Relaxed structures: SiSe2

In SiSe2, every Si atom was replaced by Ge or Sn. Each began in the structure of SiSe2, and the atoms and the lattice relaxed within its symmetry.

SiSe2 (C222), relaxed in rev-vdW-DF2 (Quantum ESPRESSO):
{"group": "C222", "cell": {"a": 5.054, "b": 5.068, "c": 5.858}, "sites": [["Se", "4k", 0.25, 0.25, 0.2527], ["Si", "2b", 0, 0.5, 0]]}

SiSe2 (C222), relaxed in PBEsol+D3(BJ) (VASP):
{"group": "C222", "cell": {"a": 4.97, "b": 4.971, "c": 5.521}, "sites": [["Se", "4k", 0.25, 0.25, 0.2671], ["Si", "2b", 0, 0.5, 0]]}

SiSe2 (started in C222), relaxed in r2SCAN+D3(BJ) (VASP):
{"group": "P-4m2", "cell": {"a": 3.553, "c": 5.871}, "sites": [["Se", "2g", 0, 0.5, 0.7521], ["Si", "1b", 0.5, 0.5, 0]]}

SiSe2 (C222), relaxed in SCAN+rVV10 (VASP):
{"group": "C222", "cell": {"a": 5.028, "b": 5.029, "c": 5.898}, "sites": [["Se", "4k", 0.25, 0.25, 0.2472], ["Si", "2b", 0, 0.5, 0]]}

SiSe2 (started in C222), relaxed in HSE06+D3(BJ) (VASP):
{"group": "P-4m2", "cell": {"a": 3.515, "c": 5.693}, "sites": [["Se", "2g", 0, 0.5, 0.745], ["Si", "1b", 0.5, 0.5, 0]]}

SiSe2 (C222), relaxed in optB88-vdW (SIESTA):
{"group": "C222", "cell": {"a": 5.1, "b": 5.177, "c": 5.931}, "sites": [["Se", "4k", 0.25, 0.25, 0.2534], ["Si", "2b", 0, 0.5, 0]]}

GeSe2 (C222), relaxed in rev-vdW-DF2 (Quantum ESPRESSO):
{"group": "C222", "cell": {"a": 5.204, "b": 5.249, "c": 5.763}, "sites": [["Ge", "2b", 0, 0.5, 0], ["Se", "4k", 0.25, 0.25, 0.268]]}

GeSe2 (started in C222), relaxed in PBEsol+D3(BJ) (VASP):
{"group": "P-4m2", "cell": {"a": 3.619, "c": 5.423}, "sites": [["Ge", "1b", 0.5, 0.5, 0], ["Se", "2g", 0, 0.5, 0.7152]]}

GeSe2 (C222), relaxed in r2SCAN+D3(BJ) (VASP):
{"group": "C222", "cell": {"a": 5.167, "b": 5.186, "c": 5.838}, "sites": [["Ge", "2b", 0, 0.5, 0], ["Se", "4k", 0.25, 0.25, 0.2597]]}

GeSe2 (C222), relaxed in SCAN+rVV10 (VASP):
{"group": "C222", "cell": {"a": 5.183, "b": 5.187, "c": 5.831}, "sites": [["Ge", "2a", 0, 0, 0], ["Se", "4k", 0.25, 0.25, 0.2608]]}

GeSe2 (started in C222), relaxed in HSE06+D3(BJ) (VASP):
{"group": "P-4m2", "cell": {"a": 3.625, "c": 5.699}, "sites": [["Ge", "1b", 0.5, 0.5, 0], ["Se", "2g", 0, 0.5, 0.7348]]}

GeSe2 (C222), relaxed in optB88-vdW (SIESTA):
{"group": "C222", "cell": {"a": 5.279, "b": 5.394, "c": 5.847}, "sites": [["Ge", "2a", 0, 0, 0], ["Se", "4k", 0.25, 0.25, 0.269]]}

SnSe2 (P-4m2), relaxed in rev-vdW-DF2 (Quantum ESPRESSO):
{"group": "P-4m2", "cell": {"a": 3.935, "c": 5.866}, "sites": [["Se", "2g", 0, 0.5, 0.7158], ["Sn", "1b", 0.5, 0.5, 0]]}

SnSe2 (started in P-4m2), relaxed in PBEsol+D3(BJ) (VASP):
{"group": "C222", "cell": {"a": 5.448, "b": 5.449, "c": 5.539}, "sites": [["Se", "4k", 0.25, 0.25, 0.3002], ["Sn", "2b", 0, 0.5, 0]]}

SnSe2 (P-4m2), relaxed in r2SCAN+D3(BJ) (VASP):
{"group": "P-4m2", "cell": {"a": 3.901, "c": 5.949}, "sites": [["Se", "2g", 0, 0.5, 0.7246], ["Sn", "1b", 0.5, 0.5, 0]]}

SnSe2 (started in P-4m2), relaxed in HSE06+D3(BJ) (VASP):
{"group": "C222", "cell": {"a": 5.45, "b": 5.452, "c": 5.774}, "sites": [["Se", "4k", 0.25, 0.25, 0.2827], ["Sn", "2a", 0, 0, 0]]}

SnSe2 (started in P-4m2), relaxed in optB88-vdW (SIESTA):
{"group": "C222", "cell": {"a": 5.652, "b": 5.657, "c": 5.951}, "sites": [["Se", "4k", 0.25, 0.25, 0.2846], ["Sn", "2b", 0, 0.5, 0]]}

GeSe2 (C222), held on the lattice of SiSe2, relaxed in rev-vdW-DF2 (Quantum ESPRESSO):
{"group": "C222", "cell": {"a": 5.051, "b": 5.072, "c": 5.858}, "sites": [["Ge", "2b", 0, 0.5, 0], ["Se", "4k", 0.25, 0.25, 0.2691]]}

GeSe2 (C222), held on the lattice of SiSe2, relaxed in PBEsol+D3(BJ) (VASP):
{"group": "C222", "cell": {"a": 4.969, "b": 4.972, "c": 5.521}, "sites": [["Ge", "2b", 0, 0.5, 0], ["Se", "4k", 0.25, 0.25, 0.2864]]}

GeSe2 (C222), held on the lattice of SiSe2, relaxed in r2SCAN+D3(BJ) (VASP):
{"group": "C222", "cell": {"a": 5.023, "b": 5.027, "c": 5.87}, "sites": [["Ge", "2b", 0, 0.5, 0], ["Se", "4k", 0.25, 0.25, 0.2625]]}

GeSe2 (C222), held on the lattice of SiSe2, relaxed in SCAN+rVV10 (VASP):
{"group": "C222", "cell": {"a": 5.027, "b": 5.031, "c": 5.897}, "sites": [["Ge", "2b", 0, 0.5, 0], ["Se", "4k", 0.25, 0.25, 0.2622]]}

GeSe2 (started in C222), held on the lattice of SiSe2, relaxed in HSE06+D3(BJ) (VASP):
{"group": "P-4m2", "cell": {"a": 3.514, "c": 5.695}, "sites": [["Ge", "1b", 0.5, 0.5, 0], ["Se", "2g", 0, 0.5, 0.7301]]}

GeSe2 (C222), held on the lattice of SiSe2, relaxed in optB88-vdW (SIESTA):
{"group": "C222", "cell": {"a": 5.122, "b": 5.154, "c": 5.941}, "sites": [["Ge", "2b", 0, 0.5, 0], ["Se", "4k", 0.25, 0.25, 0.2704]]}
